Relaxed structures: YNbO4

One point defect at a time was put into YNbO4: O vacancy (4-fold site); Nb vacancy. The perfect cell has 24 atoms. Its lattice was held, and the atoms relaxed.

A neutral O vacancy (4-fold site) in YNbO4 (P2/c), 24-atom cell, relaxed in PBEsol (VASP):
23
Lattice="-4.8006 0 5.0024 5.0829 -5.3944 0.2708 5.0829 5.3944 0.2708" pbc="T T T"
Y 3.574 1.286 0.203
Nb 6.095 -1.622 0.333
Y 8.681 1.27 0.473
O -0.196 -0.42 0.749
O 4.903 -0.402 1.069
O 2.321 -2.417 1.299
O 2.287 3.035 1.384
O 4.983 -2.98 1.664
O 4.994 2.395 1.663
O 2.45 0.473 2.014
O 7.497 0.433 2.243
Nb 1.163 1.65 2.717
Y 3.706 -1.286 2.818
Y 3.754 4.133 2.787
Nb 6.25 1.609 2.953
O -0.028 0.425 3.457
O 5.053 0.405 3.696
O 2.418 -3.014 3.992
O 0.004 -2.401 4.036
O 0.06 2.998 4.007
O -2.494 -0.499 4.316
O 2.525 -0.416 4.606
Nb 1.33 3.752 5.31

A neutral Nb vacancy in YNbO4 (P2/c), 24-atom cell, spin-polarized, relaxed in PBEsol (VASP):
23
Lattice="-4.8006 0 5.0024 5.0829 -5.3944 0.2708 5.0829 5.3944 0.2708" pbc="T T T"
Nb 6.121 3.829 0.326
Y 8.757 1.362 0.472
O -0.193 -0.362 0.744
O 2.263 -2.446 1.294
O 5.065 0.021 1.528
O 2.191 2.758 1.489
O 4.88 2.551 1.64
O 5.002 -3.165 1.886
O 2.436 0.234 1.959
O 7.543 0.416 2.175
Y 3.721 -1.466 2.827
Nb 6.092 1.561 2.8
Y 3.721 4.178 2.827
Nb 1.35 1.561 2.855
O -0.101 0.416 3.48
O 5.006 0.234 3.696
O 2.44 -3.165 3.769
O 0.169 -2.636 3.895
O 2.562 2.551 4.015
O 2.377 0.021 4.127
O 0.096 2.949 4.09
O -2.53 -0.362 4.369
Y -1.315 1.362 5.183
